Relaxed structures: Mn3Al10

In Mn3Al10, one Mn atom in 6 was replaced by Zn or Ag. All runs used one cell of 26 atoms, in which the atoms and the lattice relaxed.

Mn3Al10 (P63/mmc), spin-polarized, relaxed in PBEsol (our DFT code):
{"group": "P6_3/mmc", "cell": {"a": 7.451, "c": 7.723}, "sites": [["Al", "2a", 0, 0, 0], ["Al", "6h", 0.0863, 0.5431, 0.25], ["Al", "12k", 0.1998, 0.3997, 0.5646], ["Mn", "6h", 0.1205, 0.241, 0.25]]}

Mn3Al10 (P63/mmc), spin-polarized, relaxed in HSE03 (our DFT code) (doubtful):
{"group": "P6_3/mmc", "cell": {"a": 7.737, "c": 7.902}, "sites": [["Al", "2a", 0, 0, 0], ["Al", "6h", 0.0829, 0.5415, 0.25], ["Al", "12k", 0.2089, 0.4178, 0.565], ["Mn", "6h", 0.119, 0.2379, 0.25]]}

Zn substituting for Mn in Mn3Al10 (P63/mmc), 1 in 6, spin-polarized, relaxed in PBEsol (our DFT code):
{"group": "Amm2", "cell": {"a": 7.745, "b": 7.51, "c": 12.969}, "sites": [["Al", "2a", 0, 0, 0.459], ["Al", "2b", 0.5, 0, 0.5441], ["Al", "4c", 0.1764, 0, 0.7971], ["Al", "4c", 0.2417, 0, 0.003], ["Al", "4c", 0.3131, 0, 0.2005], ["Al", "4d", 0, 0.1834, 0.272], ["Al", "4e", 0.5, 0.1932, 0.7269], ["Al", "8f", 0.1849, 0.2009, 0.5998], ["Al", "8f", 0.308, 0.1915, 0.4003], ["Mn", "2a", 0, 0, 0.1253], ["Mn", "4d", 0, 0.1811, 0.9366], ["Mn", "4e", 0.5, 0.1804, 0.0573], ["Zn", "2b", 0.5, 0, 0.8847]]}

Zn substituting for Mn in Mn3Al10 (P63/mmc), 1 in 6, spin-polarized, relaxed in r2SCAN (VASP) (doubtful):
{"group": "Amm2", "cell": {"a": 7.829, "b": 7.532, "c": 13.008}, "sites": [["Al", "2a", 0, 0, 0.4566], ["Al", "2b", 0.5, 0, 0.5408], ["Al", "4c", 0.1889, 0, 0.798], ["Al", "4c", 0.2543, 0, 0.997], ["Al", "4c", 0.3212, 0, 0.2055], ["Al", "4d", 0, 0.1935, 0.2723], ["Al", "4e", 0.5, 0.1843, 0.729], ["Al", "8f", 0.193, 0.1895, 0.6007], ["Al", "8f", 0.3115, 0.1957, 0.3986], ["Mn", "2b", 0.5, 0, 0.8794], ["Mn", "4d", 0, 0.1788, 0.9421], ["Mn", "4e", 0.5, 0.1766, 0.0612], ["Zn", "2a", 0, 0, 0.1158]]}

Zn substituting for Mn in Mn3Al10 (P63/mmc), 1 in 6, spin-polarized, relaxed in HSE03 (our DFT code) (doubtful):
{"group": "Amm2", "cell": {"a": 7.914, "b": 7.795, "c": 13.44}, "sites": [["Al", "2a", 0, 0, 0.4606], ["Al", "2b", 0.5, 0, 0.5415], ["Al", "4c", 0.1804, 0, 0.7918], ["Al", "4c", 0.2471, 0, 0.9982], ["Al", "4c", 0.3141, 0, 0.2085], ["Al", "4d", 0, 0.1883, 0.2709], ["Al", "4e", 0.5, 0.1936, 0.7293], ["Al", "8f", 0.1864, 0.1866, 0.605], ["Al", "8f", 0.3103, 0.183, 0.3957], ["Mn", "2a", 0, 0, 0.1198], ["Mn", "4d", 0, 0.1788, 0.9412], ["Mn", "4e", 0.5, 0.1775, 0.0572], ["Zn", "2b", 0.5, 0, 0.8808]]}

Ag substituting for Mn in Mn3Al10 (P63/mmc), 1 in 6, spin-polarized, relaxed in PBEsol (our DFT code):
{"group": "Amm2", "cell": {"a": 7.757, "b": 7.542, "c": 13.057}, "sites": [["Ag", "2b", 0.5, 0, 0.8753], ["Al", "2a", 0, 0, 0.4596], ["Al", "2b", 0.5, 0, 0.544], ["Al", "4c", 0.1729, 0, 0.7975], ["Al", "4c", 0.2431, 0, 0.0031], ["Al", "4c", 0.3118, 0, 0.2002], ["Al", "4d", 0, 0.1831, 0.2724], ["Al", "4e", 0.5, 0.1993, 0.7248], ["Al", "8f", 0.1846, 0.2018, 0.6002], ["Al", "8f", 0.3068, 0.1901, 0.4015], ["Mn", "2a", 0, 0, 0.1249], ["Mn", "4d", 0, 0.1819, 0.9379], ["Mn", "4e", 0.5, 0.1817, 0.0588]]}

Ag substituting for Mn in Mn3Al10 (P63/mmc), 1 in 6, spin-polarized, relaxed in r2SCAN (VASP) (doubtful):
{"group": "Amm2", "cell": {"a": 7.86, "b": 7.558, "c": 13.092}, "sites": [["Ag", "2a", 0, 0, 0.1246], ["Al", "2a", 0, 0, 0.4569], ["Al", "2b", 0.5, 0, 0.54], ["Al", "4c", 0.1909, 0, 0.798], ["Al", "4c", 0.2537, 0, 0.9968], ["Al", "4c", 0.3248, 0, 0.2053], ["Al", "4d", 0, 0.1986, 0.2743], ["Al", "4e", 0.5, 0.1839, 0.7288], ["Al", "8f", 0.1951, 0.1881, 0.5996], ["Al", "8f", 0.3122, 0.1967, 0.3979], ["Mn", "2b", 0.5, 0, 0.8796], ["Mn", "4d", 0, 0.1794, 0.9407], ["Mn", "4e", 0.5, 0.1771, 0.0604]]}

Ag substituting for Mn in Mn3Al10 (P63/mmc), 1 in 6, spin-polarized, relaxed in HSE06 (our DFT code) (doubtful):
{"group": "Amm2", "cell": {"a": 7.92, "b": 7.88, "c": 13.392}, "sites": [["Ag", "2b", 0.5, 0, 0.8704], ["Al", "2a", 0, 0, 0.4631], ["Al", "2b", 0.5, 0, 0.5398], ["Al", "4c", 0.1768, 0, 0.7903], ["Al", "4c", 0.2489, 0, 0.9982], ["Al", "4c", 0.3128, 0, 0.2096], ["Al", "4d", 0, 0.1884, 0.2723], ["Al", "4e", 0.5, 0.2033, 0.7274], ["Al", "8f", 0.1876, 0.1886, 0.6057], ["Al", "8f", 0.3086, 0.1817, 0.3967], ["Mn", "2a", 0, 0, 0.1206], ["Mn", "4d", 0, 0.1798, 0.9439], ["Mn", "4e", 0.5, 0.1788, 0.0565]]}

Ag substituting for Mn in Mn3Al10 (P63/mmc), 1 in 6, spin-polarized, relaxed in HSE03 (our DFT code) (doubtful):
{"group": "Amm2", "cell": {"a": 7.926, "b": 7.881, "c": 13.405}, "sites": [["Ag", "2a", 0, 0, 0.1293], ["Al", "2a", 0, 0, 0.4601], ["Al", "2b", 0.5, 0, 0.537], ["Al", "4c", 0.1873, 0, 0.7905], ["Al", "4c", 0.2512, 0, 0.0017], ["Al", "4c", 0.3233, 0, 0.2097], ["Al", "4d", 0, 0.203, 0.2726], ["Al", "4e", 0.5, 0.1883, 0.7278], ["Al", "8f", 0.1916, 0.1816, 0.6032], ["Al", "8f", 0.3125, 0.1885, 0.3943], ["Mn", "2b", 0.5, 0, 0.8794], ["Mn", "4d", 0, 0.1788, 0.9435], ["Mn", "4e", 0.5, 0.1796, 0.0563]]}
